Relaxed structures: La2Zr2O7

In La2Zr2O7, one Zr atom in 8 was replaced by Ga or Hf. All runs used one cell of 44 atoms, in which the atoms and the lattice relaxed.

Ga substituting for Zr in La2Zr2O7 (Fd-3m), 1 in 8, spin-polarized, relaxed in PBEsol (VASP):
{"group": "P2/m", "cell": {"a": 7.552, "b": 7.575, "c": 10.704, "beta": 90.32}, "sites": [["Ga", "1h", 0.5, 0.5, 0.5], ["La", "1b", 0, 0.5, 0], ["La", "1c", 0, 0, 0.5], ["La", "1e", 0.5, 0.5, 0], ["La", "1g", 0.5, 0, 0.5], ["La", "4o", 0.2513, 0.2512, 0.7483], ["O", "2m", 0.2498, 0, 0.9161], ["O", "2m", 0.2505, 0, 0.625], ["O", "2m", 0.2555, 0, 0.3351], ["O", "2n", 0.2495, 0.5, 0.8746], ["O", "2n", 0.2511, 0.5, 0.1665], ["O", "2n", 0.2553, 0.5, 0.5778], ["O", "4o", 0.0393, 0.2916, 0.3744], ["O", "4o", 0.045, 0.2082, 0.1251], ["O", "4o", 0.4589, 0.2078, 0.1262], ["O", "4o", 0.4601, 0.3012, 0.3779], ["Zr", "1a", 0, 0, 0], ["Zr", "1d", 0.5, 0, 0], ["Zr", "1f", 0, 0.5, 0.5], ["Zr", "4o", 0.2538, 0.2531, 0.2532]]}

Hf substituting for Zr in La2Zr2O7 (Fd-3m), 1 in 8, relaxed in PBEsol (VASP):
{"group": "P2/m", "cell": {"a": 7.59, "b": 7.588, "c": 10.732, "beta": 90.02}, "sites": [["Hf", "1f", 0, 0.5, 0.5], ["La", "1b", 0, 0.5, 0], ["La", "1c", 0, 0, 0.5], ["La", "1e", 0.5, 0.5, 0], ["La", "1g", 0.5, 0, 0.5], ["La", "4o", 0.2499, 0.2502, 0.7498], ["O", "2m", 0.249, 0, 0.3333], ["O", "2m", 0.2496, 0, 0.6249], ["O", "2m", 0.2499, 0, 0.9169], ["O", "2n", 0.2486, 0.5, 0.5811], ["O", "2n", 0.2499, 0.5, 0.8748], ["O", "2n", 0.2501, 0.5, 0.1666], ["O", "4o", 0.0419, 0.208, 0.1253], ["O", "4o", 0.0433, 0.2946, 0.3757], ["O", "4o", 0.4581, 0.2081, 0.1251], ["O", "4o", 0.4591, 0.2918, 0.3748], ["Zr", "1a", 0, 0, 0], ["Zr", "1d", 0.5, 0, 0], ["Zr", "1h", 0.5, 0.5, 0.5], ["Zr", "4o", 0.2499, 0.2504, 0.2503]]}
